Crystal record: Al7Ga2P3As6 (Cm)

Al7Ga2P3As6 was built from Ga3PAs2 (P3m1; itself made from GaAs by substitution) by replacing 77.8% of the Ga by Al in an ordered pattern.

We optimised the atoms and lattice with plane-wave PBEsol in VASP, keeping the symmetry. We then ran the hybrid HSE06@PBE (GPAW) on the result. For comparison we relaxed it with the machine-learned potential PET-MAD-S 1.6.

Computing times, on virtual CPUs of a shared server
Method | k-points | One run
PBEsol (VASP) | 3×3×2 | not given
r2SCAN (GPAW) | 3×3×2 | 3.4 min on 2 CPUs
HSE06@PBE (GPAW) | 2×2×1 | 72 s on 2 CPUs
PET-MAD-S 1.6 | n/a | under 1 s on 1 CPU
One run is the wall time to compute the 18-atom cell from scratch, at fixed geometry with those k-points, plus any analysis of its bands, orbitals and charges, which differs between methods.

The formation energy's elemental references include orthorhombic P.

Method | Band gap (eV) | Formation energy (eV/atom) | Volume per atom (Å³) | Bulk modulus (GPa)
PBEsol | 1.29 | −0.437 | 22.01 | n/a
HSE06@PBE | 2.07 | n/a | n/a | n/a
PET-MAD-S 1.6 | n/a | −0.605 | 22.06 | 71

In PBEsol the gap is indirect; the valence edge is mainly As p.

At 0 K, PET-MAD-S 1.6 finds no imaginary vibration in a supercell of 72 atoms. Its PBEsol energy of mixing from Ga3PAs2 and Al3PAs2 in the P3m1 structure is +5 meV/atom.

The crystal is monoclinic (Cm). Its primitive cell in fractional coordinates:
a, b, c = 6.864, 6.864, 9.709 Å; α, β, γ = 90.01°, 90°, 120°
P 0.9992 0.6659 0.0825
P 0.3341 0.3334 0.0825
P 0.6667 0.0006 0.0833
Al 0.9999 0.0001 0.0069
Al 0.3334 0.6669 0.0069
Al 0.3332 0.9997 0.6667
Al 0.6667 0.6672 0.6667
Al 0.0002 0.3332 0.6667
Al 0.9997 0.6664 0.3263
Al 0.3337 0.3334 0.3263
Ga 0.6667 0.3328 0.0061
Ga 0.6667 0.0003 0.3267
As 0 0 0.7539
As 0.3334 0.6667 0.7539
As 0.6667 0.3333 0.7532
As 0.3335 0.9999 0.4138
As 0.6667 0.667 0.4139
As 0.9999 0.3331 0.4138